Relaxed structures: Zr4Co7Ge6

A uniaxial stress strained Zr4Co7Ge6 along [001]. Positive strain is tensile. Indices refer to the conventional cell of the ordered crystal (Im-3m). The atoms and the rest of the lattice relaxed, so that the only stress is the imposed one.

Zr4Co7Ge6 (Im-3m), relaxed in revPBE (our DFT code):
{"group": "Im-3m", "cell": {"a": 7.922}, "sites": [["Co", "2a", 0, 0, 0], ["Co", "12d", 0, 0.25, 0.5], ["Ge", "12e", 0, 0, 0.3189], ["Zr", "8c", 0.25, 0.25, 0.25]]}

Zr4Co7Ge6 (Im-3m), -0.5% uniaxial strain along [001], relaxed in PBE (Quantum ESPRESSO):
{"group": "I4/mmm", "cell": {"a": 7.891, "c": 7.839}, "sites": [["Co", "2a", 0, 0, 0], ["Co", "4d", 0, 0.5, 0.25], ["Co", "8j", 0, 0.25, 0.5], ["Ge", "4e", 0, 0, 0.3184], ["Ge", "8i", 0, 0.3188, 0], ["Zr", "8f", 0.25, 0.25, 0.25]]}

Zr4Co7Ge6 (Im-3m), -0.5% uniaxial strain along [001], relaxed in revPBE (our DFT code):
{"group": "I4/mmm", "cell": {"a": 7.933, "c": 7.882}, "sites": [["Co", "2a", 0, 0, 0], ["Co", "4d", 0, 0.5, 0.25], ["Co", "8j", 0, 0.25, 0.5], ["Ge", "4e", 0, 0, 0.3186], ["Ge", "8i", 0, 0.319, 0], ["Zr", "8f", 0.25, 0.25, 0.25]]}

Zr4Co7Ge6 (Im-3m), -0.5% uniaxial strain along [001], relaxed in r2SCAN (our DFT code):
{"group": "I4/mmm", "cell": {"a": 7.837, "c": 7.786}, "sites": [["Co", "2a", 0, 0, 0], ["Co", "4d", 0, 0.5, 0.25], ["Co", "8j", 0, 0.25, 0.5], ["Ge", "4e", 0, 0, 0.3196], ["Ge", "8i", 0, 0.3201, 0], ["Zr", "8f", 0.25, 0.25, 0.25]]}

Zr4Co7Ge6 (Im-3m), +0.5% uniaxial strain along [001], relaxed in PBE (Quantum ESPRESSO):
{"group": "I4/mmm", "cell": {"a": 7.868, "c": 7.918}, "sites": [["Co", "2a", 0, 0, 0], ["Co", "4d", 0, 0.5, 0.25], ["Co", "8j", 0, 0.25, 0.5], ["Ge", "4e", 0, 0, 0.3191], ["Ge", "8i", 0, 0.3187, 0], ["Zr", "8f", 0.25, 0.25, 0.25]]}

Zr4Co7Ge6 (Im-3m), +0.5% uniaxial strain along [001], relaxed in revPBE (our DFT code):
{"group": "I4/mmm", "cell": {"a": 7.911, "c": 7.961}, "sites": [["Co", "2a", 0, 0, 0], ["Co", "4d", 0, 0.5, 0.25], ["Co", "8j", 0, 0.25, 0.5], ["Ge", "4e", 0, 0, 0.3193], ["Ge", "8i", 0, 0.3189, 0], ["Zr", "8f", 0.25, 0.25, 0.25]]}

Zr4Co7Ge6 (Im-3m), +0.5% uniaxial strain along [001], relaxed in r2SCAN (our DFT code):
{"group": "I4/mmm", "cell": {"a": 7.815, "c": 7.865}, "sites": [["Co", "2a", 0, 0, 0], ["Co", "4d", 0, 0.5, 0.25], ["Co", "8j", 0, 0.25, 0.5], ["Ge", "4e", 0, 0, 0.3204], ["Ge", "8i", 0, 0.3199, 0], ["Zr", "8f", 0.25, 0.25, 0.25]]}

Zr4Co7Ge6 (Im-3m), +1% uniaxial strain along [001], relaxed in PBE (Quantum ESPRESSO):
{"group": "I4/mmm", "cell": {"a": 7.857, "c": 7.958}, "sites": [["Co", "2a", 0, 0, 0], ["Co", "4d", 0, 0.5, 0.25], ["Co", "8j", 0, 0.25, 0.5], ["Ge", "4e", 0, 0, 0.3196], ["Ge", "8i", 0, 0.3186, 0], ["Zr", "8f", 0.25, 0.25, 0.25]]}

Zr4Co7Ge6 (Im-3m), +1% uniaxial strain along [001], relaxed in revPBE (our DFT code):
{"group": "I4/mmm", "cell": {"a": 7.9, "c": 8.001}, "sites": [["Co", "2a", 0, 0, 0], ["Co", "4d", 0, 0.5, 0.25], ["Co", "8j", 0, 0.25, 0.5], ["Ge", "4e", 0, 0, 0.3198], ["Ge", "8i", 0, 0.3188, 0], ["Zr", "8f", 0.25, 0.25, 0.25]]}

Zr4Co7Ge6 (Im-3m), +1% uniaxial strain along [001], relaxed in r2SCAN (our DFT code):
{"group": "I4/mmm", "cell": {"a": 7.804, "c": 7.904}, "sites": [["Co", "2a", 0, 0, 0], ["Co", "4d", 0, 0.5, 0.25], ["Co", "8j", 0, 0.25, 0.5], ["Ge", "4e", 0, 0, 0.3209], ["Ge", "8i", 0, 0.3198, 0], ["Zr", "8f", 0.25, 0.25, 0.25]]}

Zr4Co7Ge6 (Im-3m), +1% uniaxial strain along [001], other dimensions held, relaxed in PBE (Quantum ESPRESSO):
{"group": "I4/mmm", "cell": {"a": 7.879, "c": 7.958}, "sites": [["Co", "2a", 0, 0, 0], ["Co", "4d", 0, 0.5, 0.25], ["Co", "8j", 0, 0.25, 0.5], ["Ge", "4e", 0, 0, 0.3196], ["Ge", "8i", 0, 0.3188, 0], ["Zr", "8f", 0.25, 0.25, 0.25]]}

Zr4Co7Ge6 (Im-3m), +1% uniaxial strain along [001], other dimensions held, relaxed in revPBE (our DFT code):
{"group": "I4/mmm", "cell": {"a": 7.922, "c": 8.001}, "sites": [["Co", "2a", 0, 0, 0], ["Co", "4d", 0, 0.5, 0.25], ["Co", "8j", 0, 0.25, 0.5], ["Ge", "4e", 0, 0, 0.3198], ["Ge", "8i", 0, 0.319, 0], ["Zr", "8f", 0.25, 0.25, 0.25]]}

Zr4Co7Ge6 (Im-3m), +1% uniaxial strain along [001], other dimensions held, relaxed in r2SCAN (our DFT code):
{"group": "I4/mmm", "cell": {"a": 7.826, "c": 7.904}, "sites": [["Co", "2a", 0, 0, 0], ["Co", "4d", 0, 0.5, 0.25], ["Co", "8j", 0, 0.25, 0.5], ["Ge", "4e", 0, 0, 0.321], ["Ge", "8i", 0, 0.3201, 0], ["Zr", "8f", 0.25, 0.25, 0.25]]}
